Tetragonal Ti4NiCu from first principles

The starting structure is a calculated one from the Open Quantum Materials Database.

r2SCAN: meta-GGA DFT (our DFT code), gave the structure
PBEsol: plane-wave DFT (our DFT code), relaxed for itself

Computing times, on virtual CPUs of a shared AMD EPYC server
Method | k-points | One run
r2SCAN (our DFT code) | 12×12×4 | 51 s on 1 CPU
PBEsol (our DFT code) | 12×12×4 | 31 s on 1 CPU
OFR2 (VASP) | 12×12×4 | not given
LAK (VASP) | 12×12×4 | not given
HSE06 (our DFT code) | 10×10×3 | 49 s on 4 CPUs
HISS (our DFT code) | 10×10×3 | 52 s on 4 CPUs
One run is the wall time to compute the 6-atom cell from scratch, at fixed geometry with those k-points, plus any analysis of its bands, orbitals and charges, which differs between methods.

The properties listed below are for a state with no moment on Ni. The plasma energy is the unscreened one, from the bands' slopes on the Fermi surface, which was sampled on a fine grid of its own, and not on the k-mesh. It is not the plasmon's energy, which is shifted by transitions between bands. Among metals that have been measured, Drude fits to optical data mostly come within 10% of such values for simple and noble metals. They are up to about 40% lower for transition metals and their compounds, and lower still for strongly correlated ones. The mean over directions is a root mean square, and can be far from the value in any one direction: here the values in the basal plane and along c differ by a factor of up to 1.6. The resistivity is only the part that phonons cause in a perfect, ordered crystal, by the Boltzmann equation with harmonic phonons and no thermal expansion. In tests, half of 74 compounds measured 1.1 to 2 times r2SCAN's value, or 1.2 to 2.1 times PBEsol's, in part from their defects. A quarter measured more, carbides often several times as much, and a few about a third less than was computed. The mean over directions is the inverse of the mean conductivity, and is near a polycrystal's value.

Tetragonal, P4/mmm (No. 123), with a = 2.962 Å, c = 10.148 Å
Ti 2g (0, 0, 0.3336), 2h (1/2, 1/2, 0.1516)
Ni 1a (0, 0, 0)
Cu 1d (1/2, 1/2, 1/2)

Property | r2SCAN | PBEsol
Formation energy (eV/atom) | −0.208 | −0.220
Volume per atom (Å³) | 14.83 | 14.49
Resistivity from phonons at 300 K (mean over directions), in μΩ cm | 32.2 | 27.3
Drude plasma energy (mean over directions), in eV | 3.58 | 3.63

It has no band gap in r2SCAN, and the states at the Fermi level are mainly Ti d. It has none in HSE06 or HISS either.

At 0 K, r2SCAN finds no imaginary vibration in a supercell of 192 atoms.